Relaxed structures: YSc2In2N5

Biaxial strain was applied to YSc2In2N5 in the (0001) plane. Positive strain is tensile. The atoms and the rest of the lattice relaxed, so that the only stress is the imposed one.

YSc2In2N5 (R3m), relaxed in LDA (VASP):
{"group": "R3m", "cell": {"a": 3.257, "c": 39.387}, "sites": [["In", "3a", 0, 0, 0.0007], ["In", "3a", 0, 0, 0.402], ["N", "3a", 0, 0, 0.1031], ["N", "3a", 0, 0, 0.3007], ["N", "3a", 0, 0, 0.4991], ["N", "3a", 0, 0, 0.7017], ["N", "3a", 0, 0, 0.8964], ["Sc", "3a", 0, 0, 0.1973], ["Sc", "3a", 0, 0, 0.8], ["Y", "3a", 0, 0, 0.5989]]}

YSc2In2N5 (R3m), +0.8% biaxial strain in the (0001) plane, relaxed in LDA (VASP):
{"group": "R3m", "cell": {"a": 3.283, "c": 39.208}, "sites": [["In", "3a", 0, 0, 0.0007], ["In", "3a", 0, 0, 0.402], ["N", "3a", 0, 0, 0.1031], ["N", "3a", 0, 0, 0.3006], ["N", "3a", 0, 0, 0.4991], ["N", "3a", 0, 0, 0.7018], ["N", "3a", 0, 0, 0.8965], ["Sc", "3a", 0, 0, 0.1973], ["Sc", "3a", 0, 0, 0.7999], ["Y", "3a", 0, 0, 0.599]]}

YSc2In2N5 (R3m), +1.6% biaxial strain in the (0001) plane, relaxed in LDA (VASP):
{"group": "R3m", "cell": {"a": 3.309, "c": 39.027}, "sites": [["In", "3a", 0, 0, 0.598], ["In", "3a", 0, 0, 0.9993], ["N", "3a", 0, 0, 0.1034], ["N", "3a", 0, 0, 0.2982], ["N", "3a", 0, 0, 0.5009], ["N", "3a", 0, 0, 0.6994], ["N", "3a", 0, 0, 0.8969], ["Sc", "3a", 0, 0, 0.2001], ["Sc", "3a", 0, 0, 0.8027], ["Y", "3a", 0, 0, 0.401]]}

YSc2In2N5 (R3m), +2.4% biaxial strain in the (0001) plane, relaxed in LDA (VASP):
{"group": "R3m", "cell": {"a": 3.335, "c": 38.847}, "sites": [["In", "3a", 0, 0, 0.5981], ["In", "3a", 0, 0, 0.9994], ["N", "3a", 0, 0, 0.1034], ["N", "3a", 0, 0, 0.2982], ["N", "3a", 0, 0, 0.5008], ["N", "3a", 0, 0, 0.6994], ["N", "3a", 0, 0, 0.8969], ["Sc", "3a", 0, 0, 0.2002], ["Sc", "3a", 0, 0, 0.8027], ["Y", "3a", 0, 0, 0.401]]}

YSc2In2N5 (R3m), +2.4% biaxial strain in the (0001) plane, other dimensions held, relaxed in LDA (VASP):
{"group": "R3m", "cell": {"a": 3.335, "c": 39.387}, "sites": [["In", "3a", 0, 0, 0.5981], ["In", "3a", 0, 0, 0.9994], ["N", "3a", 0, 0, 0.1033], ["N", "3a", 0, 0, 0.2982], ["N", "3a", 0, 0, 0.5008], ["N", "3a", 0, 0, 0.6994], ["N", "3a", 0, 0, 0.8969], ["Sc", "3a", 0, 0, 0.2001], ["Sc", "3a", 0, 0, 0.8027], ["Y", "3a", 0, 0, 0.4011]]}
